Relaxed structures: InTiCN

In InTiCN, every In atom was replaced by Al or Sc. Each began in the structure of InTiCN, and the atoms and the lattice relaxed within its symmetry.

AlTiCN (R3m), held on the lattice of InTiCN, relaxed in PBE (VASP):
{"group": "R3m", "cell": {"a": 3.215, "c": 15.751}, "sites": [["Al", "3a", 0, 0, 0.9936], ["C", "3a", 0, 0, 0.7567], ["N", "3a", 0, 0, 0.2594], ["Ti", "3a", 0, 0, 0.4902]]}
